Relaxed structures: KGaSiO4

In KGaSiO4, every Si atom was replaced by Ge or Sn. Each began in the structure of KGaSiO4, and the atoms and the lattice relaxed within its symmetry.

KGaSiO4 (P63), relaxed in PBEsol (VASP):
{"group": "P6_3", "cell": {"a": 5.183, "c": 8.935}, "sites": [["Ga", "2b", "1/3", "2/3", 0.0464], ["K", "2a", 0, 0, 0.2411], ["O", "2b", "1/3", "2/3", 0.2503], ["O", "6c", 0.0251, 0.3764, 0.4903], ["Si", "2b", "1/3", "2/3", 0.4319]]}

KGaSiO4 (P63), relaxed in LDA (SIESTA):
{"group": "P6_3", "cell": {"a": 5.059, "c": 8.838}, "sites": [["Ga", "2b", "1/3", "2/3", 0.044], ["K", "2a", 0, 0, 0.241], ["O", "2b", "1/3", "2/3", 0.2499], ["O", "6c", 0.0276, 0.3612, 0.4911], ["Si", "2b", "1/3", "2/3", 0.4324]]}

KGaGeO4 (P63), unstable to distortion according to a learned potential, relaxed in LDA (SIESTA):
{"group": "P6_3", "cell": {"a": 5.155, "c": 9.142}, "sites": [["Ga", "2b", "1/3", "2/3", 0.0452], ["Ge", "2b", "1/3", "2/3", 0.435], ["K", "2a", 0, 0, 0.2403], ["O", "2b", "1/3", "2/3", 0.2443], ["O", "6c", 0.0105, 0.3357, 0.4919]]}

KGaSnO4 (P63), unstable to distortion according to a learned potential, relaxed in LDA (SIESTA):
{"group": "P6_3", "cell": {"a": 5.348, "c": 9.541}, "sites": [["Ga", "2b", "1/3", "2/3", 0.0484], ["K", "2a", 0, 0, 0.2305], ["O", "2b", "1/3", "2/3", 0.2383], ["O", "6c", 0.0172, 0.692, 0.9942], ["Sn", "2b", "1/3", "2/3", 0.4409]]}

KGaGeO4 (P63), held on the lattice of KGaSiO4, relaxed in PBEsol (VASP):
{"group": "P6_3", "cell": {"a": 5.183, "c": 8.935}, "sites": [["Ga", "2b", "1/3", "2/3", 0.0431], ["Ge", "2b", "1/3", "2/3", 0.4364], ["K", "2a", 0, 0, 0.2395], ["O", "2b", "1/3", "2/3", 0.2441], ["O", "6c", 0.0116, 0.3416, 0.4925]]}

KGaGeO4 (P63), held on the lattice of KGaSiO4, relaxed in LDA (SIESTA):
{"group": "P6_3", "cell": {"a": 5.06, "c": 8.838}, "sites": [["Ga", "2b", "1/3", "2/3", 0.0405], ["Ge", "2b", "1/3", "2/3", 0.4378], ["K", "2a", 0, 0, 0.2409], ["O", "2b", "1/3", "2/3", 0.2432], ["O", "6c", 0.0113, 0.3241, 0.4927]]}
